Relaxed structures: MnB

In MnB, the spins of the Mn atoms were started parallel, alternating in sign from one plane of Mn to the next, or absent. The atoms, the lattice and the sizes of the moments relaxed in each state.

MnB (Pnma), spins ferromagnetic, relaxed in PBE (Quantum ESPRESSO):
{"group": "Pnma", "cell": {"a": 5.444, "b": 2.98, "c": 4.114}, "sites": [["B", "4c", 0.0335, 0.25, 0.385], ["Mn", "4c", 0.1754, 0.25, 0.8769]]}

MnB (Pnma), spins alternating (010) planes, relaxed in PBE (Quantum ESPRESSO):
{"group": "Pnma", "cell": {"a": 5.464, "b": 2.979, "c": 4.043}, "sites": [["B", "4c", 0.0343, 0.75, 0.1149], ["Mn", "4c", 0.1802, 0.75, 0.6187]]}

MnB (Pnma), no spin, relaxed in PBE (Quantum ESPRESSO):
{"group": "Pnma", "cell": {"a": 5.529, "b": 2.841, "c": 4.083}, "sites": [["B", "4c", 0.0343, 0.25, 0.384], ["Mn", "4c", 0.1808, 0.25, 0.8824]]}
